Relaxed structures: CsPbBr3

A uniaxial stress strained CsPbBr3 along [110]. Positive strain is tensile. The atoms and the rest of the lattice relaxed, so that the only stress is the imposed one.

CsPbBr3 (Pm-3m), -1% uniaxial strain along [110], relaxed in PBEsol (VASP):
{"group": "Cmmm", "cell": {"a": 8.235, "b": 8.38, "c": 5.884}, "sites": [["Br", "2b", 0, 0.5, 0], ["Br", "4f", 0.25, 0.25, 0.5], ["Cs", "2a", 0, 0, 0], ["Pb", "2c", 0, 0.5, 0.5]]}

CsPbBr3 (Pm-3m), +1% uniaxial strain along [110], relaxed in PBEsol (VASP):
{"group": "Cmmm", "cell": {"a": 8.255, "b": 8.401, "c": 5.88}, "sites": [["Br", "2b", 0, 0.5, 0], ["Br", "4f", 0.25, 0.25, 0.5], ["Cs", "2a", 0, 0, 0], ["Pb", "2c", 0, 0.5, 0.5]]}

CsPbBr3 (Pm-3m), +2% uniaxial strain along [110], relaxed in PBEsol (VASP):
{"group": "Cmmm", "cell": {"a": 8.193, "b": 8.484, "c": 5.878}, "sites": [["Br", "2b", 0, 0.5, 0], ["Br", "4f", 0.25, 0.25, 0.5], ["Cs", "2a", 0, 0, 0], ["Pb", "2c", 0, 0.5, 0.5]]}

CsPbBr3 (Pm-3m), +2% uniaxial strain along [110], other dimensions held, relaxed in PBEsol (VASP):
{"group": "Cmmm", "cell": {"a": 8.318, "b": 8.484, "c": 5.882}, "sites": [["Br", "2b", 0, 0.5, 0], ["Br", "4f", 0.25, 0.25, 0.5], ["Cs", "2a", 0, 0, 0], ["Pb", "2c", 0, 0.5, 0.5]]}
